Relaxed structures: RuCuAl2

In RuCuAl2, one Al atom in 16 was replaced by Ge or Cd. All runs used one cell of 32 atoms, in which the atoms and the lattice relaxed.

RuCuAl2 (Fm-3m), relaxed in PBEsol (our DFT code):
{"group": "Fm-3m", "cell": {"a": 5.926}, "sites": [["Al", "8c", 0.25, 0.25, 0.25], ["Cu", "4b", 0, 0, 0.5], ["Ru", "4a", 0, 0, 0]]}

RuCuAl2 (Fm-3m), relaxed in SOGGA (VASP):
{"group": "Fm-3m", "cell": {"a": 5.917}, "sites": [["Al", "8c", 0.25, 0.25, 0.25], ["Cu", "4b", 0, 0, 0.5], ["Ru", "4a", 0, 0, 0]]}

RuCuAl2 (Fm-3m), relaxed in LDA (VASP):
{"group": "Fm-3m", "cell": {"a": 5.885}, "sites": [["Al", "8c", 0.25, 0.25, 0.25], ["Cu", "4b", 0, 0, 0.5], ["Ru", "4a", 0, 0, 0]]}

RuCuAl2 (Fm-3m), relaxed in HSE06 (our DFT code):
{"group": "Fm-3m", "cell": {"a": 5.939}, "sites": [["Al", "8c", 0.25, 0.25, 0.25], ["Cu", "4b", 0, 0, 0.5], ["Ru", "4a", 0, 0, 0]]}

RuCuAl2 (Fm-3m), relaxed in rev-vdW-DF2 (CP2K):
{"group": "Fm-3m", "cell": {"a": 5.982}, "sites": [["Al", "8c", 0.25, 0.25, 0.25], ["Cu", "4b", 0, 0, 0.5], ["Ru", "4a", 0, 0, 0]]}

Ge substituting for Al in RuCuAl2 (Fm-3m), 1 in 16, relaxed in r2SCAN (our DFT code):
{"group": "F-43m", "cell": {"a": 11.884}, "sites": [["Al", "4b", 0, 0, 0.5], ["Al", "4c", 0.25, 0.25, 0.25], ["Al", "4d", 0.25, 0.25, 0.75], ["Al", "24f", 0, 0, 0.2544], ["Al", "24g", 0.0027, 0.25, 0.25], ["Cu", "16e", 0.1255, 0.1255, 0.3745], ["Cu", "16e", 0.1258, 0.1258, 0.8742], ["Ge", "4a", 0, 0, 0], ["Ru", "16e", 0.1217, 0.1217, 0.1217], ["Ru", "16e", 0.1265, 0.1265, 0.6265]]}

Ge substituting for Al in RuCuAl2 (Fm-3m), 1 in 16, relaxed in PBEsol (our DFT code):
{"group": "F-43m", "cell": {"a": 11.865}, "sites": [["Al", "4b", 0, 0, 0.5], ["Al", "4c", 0.25, 0.25, 0.25], ["Al", "4d", 0.25, 0.25, 0.75], ["Al", "24f", 0, 0, 0.254], ["Al", "24g", 0.0023, 0.25, 0.25], ["Cu", "16e", 0.1255, 0.1255, 0.3745], ["Cu", "16e", 0.1257, 0.1257, 0.8743], ["Ge", "4a", 0, 0, 0], ["Ru", "16e", 0.1219, 0.1219, 0.1219], ["Ru", "16e", 0.1263, 0.1263, 0.6263]]}

Ge substituting for Al in RuCuAl2 (Fm-3m), 1 in 16, relaxed in SOGGA (VASP):
{"group": "F-43m", "cell": {"a": 11.845}, "sites": [["Al", "4b", 0, 0, 0.5], ["Al", "4c", 0.25, 0.25, 0.25], ["Al", "4d", 0.25, 0.25, 0.75], ["Al", "24f", 0, 0, 0.2538], ["Al", "24g", 0.0022, 0.25, 0.25], ["Cu", "16e", 0.1255, 0.1255, 0.3745], ["Cu", "16e", 0.1255, 0.1255, 0.8745], ["Ge", "4a", 0, 0, 0], ["Ru", "16e", 0.1219, 0.1219, 0.1219], ["Ru", "16e", 0.1263, 0.1263, 0.6263]]}

Ge substituting for Al in RuCuAl2 (Fm-3m), 1 in 16, relaxed in LDA (VASP):
{"group": "F-43m", "cell": {"a": 11.782}, "sites": [["Al", "4b", 0, 0, 0.5], ["Al", "4c", 0.25, 0.25, 0.25], ["Al", "4d", 0.25, 0.25, 0.75], ["Al", "24f", 0, 0, 0.254], ["Al", "24g", 0.0023, 0.25, 0.25], ["Cu", "16e", 0.1255, 0.1255, 0.3745], ["Cu", "16e", 0.1257, 0.1257, 0.8743], ["Ge", "4a", 0, 0, 0], ["Ru", "16e", 0.1219, 0.1219, 0.1219], ["Ru", "16e", 0.1263, 0.1263, 0.6263]]}

Ge substituting for Al in RuCuAl2 (Fm-3m), 1 in 16, relaxed in HSE06 (our DFT code):
{"group": "F-43m", "cell": {"a": 11.896}, "sites": [["Al", "4b", 0, 0, 0.5], ["Al", "4c", 0.25, 0.25, 0.25], ["Al", "4d", 0.25, 0.25, 0.75], ["Al", "24f", 0, 0, 0.2569], ["Al", "24g", 0.0054, 0.25, 0.25], ["Cu", "16e", 0.1254, 0.1254, 0.3746], ["Cu", "16e", 0.1257, 0.1257, 0.8743], ["Ge", "4a", 0, 0, 0], ["Ru", "16e", 0.1199, 0.1199, 0.1199], ["Ru", "16e", 0.1285, 0.1285, 0.6285]]}

Ge substituting for Al in RuCuAl2 (Fm-3m), 1 in 16, relaxed in rev-vdW-DF2 (CP2K):
{"group": "F-43m", "cell": {"a": 11.985}, "sites": [["Al", "4b", 0, 0, 0.5], ["Al", "4c", 0.25, 0.25, 0.25], ["Al", "4d", 0.25, 0.25, 0.75], ["Al", "24f", 0, 0, 0.2545], ["Al", "24g", 0.0026, 0.25, 0.25], ["Cu", "16e", 0.1254, 0.1254, 0.3746], ["Cu", "16e", 0.1262, 0.1262, 0.8738], ["Ge", "4a", 0, 0, 0], ["Ru", "16e", 0.122, 0.122, 0.122], ["Ru", "16e", 0.1265, 0.1265, 0.6265]]}

Cd substituting for Al in RuCuAl2 (Fm-3m), 1 in 16, relaxed in r2SCAN (our DFT code):
{"group": "F-43m", "cell": {"a": 11.928}, "sites": [["Al", "4b", 0, 0, 0.5], ["Al", "4c", 0.25, 0.25, 0.25], ["Al", "4d", 0.25, 0.25, 0.75], ["Al", "24f", 0, 0, 0.2499], ["Al", "24g", 0.0008, 0.25, 0.75], ["Cd", "4a", 0, 0, 0], ["Cu", "16e", 0.1246, 0.1246, 0.3754], ["Cu", "16e", 0.1283, 0.1283, 0.8717], ["Ru", "16e", 0.1243, 0.1243, 0.6243], ["Ru", "16e", 0.1296, 0.1296, 0.1296]]}

Cd substituting for Al in RuCuAl2 (Fm-3m), 1 in 16, relaxed in PBEsol (our DFT code):
{"group": "F-43m", "cell": {"a": 11.906}, "sites": [["Al", "4b", 0, 0, 0.5], ["Al", "4c", 0.25, 0.25, 0.25], ["Al", "4d", 0.25, 0.25, 0.75], ["Al", "24f", 0, 0, 0.2495], ["Al", "24g", 0.0008, 0.25, 0.75], ["Cd", "4a", 0, 0, 0], ["Cu", "16e", 0.1246, 0.1246, 0.3754], ["Cu", "16e", 0.1283, 0.1283, 0.8717], ["Ru", "16e", 0.1243, 0.1243, 0.6243], ["Ru", "16e", 0.1295, 0.1295, 0.1295]]}

Cd substituting for Al in RuCuAl2 (Fm-3m), 1 in 16, relaxed in SOGGA (VASP):
{"group": "F-43m", "cell": {"a": 11.888}, "sites": [["Al", "4b", 0, 0, 0.5], ["Al", "4c", 0.25, 0.25, 0.25], ["Al", "4d", 0.25, 0.25, 0.75], ["Al", "24f", 0, 0, 0.2495], ["Al", "24g", 0.0008, 0.25, 0.75], ["Cd", "4a", 0, 0, 0], ["Cu", "16e", 0.1247, 0.1247, 0.3753], ["Cu", "16e", 0.1282, 0.1282, 0.8718], ["Ru", "16e", 0.1243, 0.1243, 0.6243], ["Ru", "16e", 0.1295, 0.1295, 0.1295]]}

Cd substituting for Al in RuCuAl2 (Fm-3m), 1 in 16, relaxed in LDA (VASP):
{"group": "F-43m", "cell": {"a": 11.823}, "sites": [["Al", "4b", 0, 0, 0.5], ["Al", "4c", 0.25, 0.25, 0.25], ["Al", "4d", 0.25, 0.25, 0.75], ["Al", "24f", 0, 0, 0.2494], ["Al", "24g", 0.0008, 0.25, 0.75], ["Cd", "4a", 0, 0, 0], ["Cu", "16e", 0.1246, 0.1246, 0.3754], ["Cu", "16e", 0.1284, 0.1284, 0.8716], ["Ru", "16e", 0.1243, 0.1243, 0.6243], ["Ru", "16e", 0.1296, 0.1296, 0.1296]]}

Cd substituting for Al in RuCuAl2 (Fm-3m), 1 in 16, relaxed in HSE06 (our DFT code):
{"group": "F-43m", "cell": {"a": 11.937}, "sites": [["Al", "4b", 0, 0, 0.5], ["Al", "4c", 0.25, 0.25, 0.25], ["Al", "4d", 0.25, 0.25, 0.75], ["Al", "24f", 0, 0, 0.2491], ["Al", "24g", 0.0015, 0.25, 0.75], ["Cd", "4a", 0, 0, 0], ["Cu", "16e", 0.1245, 0.1245, 0.3755], ["Cu", "16e", 0.1284, 0.1284, 0.8716], ["Ru", "16e", 0.1237, 0.1237, 0.6237], ["Ru", "16e", 0.1304, 0.1304, 0.1304]]}

Cd substituting for Al in RuCuAl2 (Fm-3m), 1 in 16, relaxed in rev-vdW-DF2 (CP2K):
{"group": "F-43m", "cell": {"a": 12.027}, "sites": [["Al", "4b", 0, 0, 0.5], ["Al", "4c", 0.25, 0.25, 0.25], ["Al", "4d", 0.25, 0.25, 0.75], ["Al", "24f", 0, 0, 0.2495], ["Al", "24g", 0.001, 0.25, 0.75], ["Cd", "4a", 0, 0, 0], ["Cu", "16e", 0.1246, 0.1246, 0.3754], ["Cu", "16e", 0.1286, 0.1286, 0.8714], ["Ru", "16e", 0.1241, 0.1241, 0.6241], ["Ru", "16e", 0.1301, 0.1301, 0.1301]]}
